Crystal record: Cd2Mg3ZnO6 (Cm)

Cd2Mg3ZnO6 was derived from CdZn2O3 (Cm; itself made from ZnO by substitution) by replacing 75% of the Zn by Mg in an ordered pattern.

Method
We optimised the atoms and lattice with plane-wave PBE in VASP, keeping the symmetry. For comparison we relaxed it with the machine-learned potential MACE-MPA-0.

Computing times, on virtual CPUs of a shared server
Method | k-points | One run
PBE (VASP) | 8×8×3 | 3.2 min on 2 CPUs
MACE-MPA-0 | n/a | under 1 s on 1 CPU
One run is the wall time to compute the 12-atom cell from scratch, at fixed geometry with those k-points, plus any analysis of its bands, orbitals and charges, which differs between methods.

Structure
Monoclinic, Cm (No. 8), with a = 12.406 Å, b = 3.393 Å, c = 8.012 Å, β = 103.3°
O 2a (0.8282, 0, 0.801), 2a (0.2430, 0, 0.094), 2a (0.5229, 0, 0.179), 2a (0.8944, 0, 0.413), 2a (0.1970, 0, 0.471), 2a (0.5800, 0, 0.780)
Mg 2a (0.7207, 0, 0.952), 2a (0.3852, 0, 0.280), 2a (0.7771, 0, 0.547)
Zn 2a (0.1176, 0, 0.223)
Cd 2a (0.0561, 0, 0.600), 2a (0.4382, 0, 0.900)

Mg has 4 O at 1.96 to 2.05 Å; Zn has 4 O at 2.00 to 2.06 Å; Cd has 4 O at 2.19 to 2.24 Å.

Properties
Property | Method and value
Band gap (eV) | PBE gives 1.23
Formation energy (eV/atom) | PBE gives −1.888, MACE-MPA-0 gives −2.008
Volume per atom (Å³) | PBE gives 13.68, MACE-MPA-0 gives 13.65
Bulk modulus (GPa) | MACE-MPA-0 gives 99
Harmonic-mean electron mass (m_e) | PBE gives 0.241

In PBE the gap is nearly direct; the valence edge is mainly O p.

Stability
At 0 K, MACE-MPA-0 finds no imaginary vibration in a supercell of 24 atoms. Its PBE energy of mixing from CdZn2O3 and CdMg2O3 in the Cm structure is −3 meV/atom.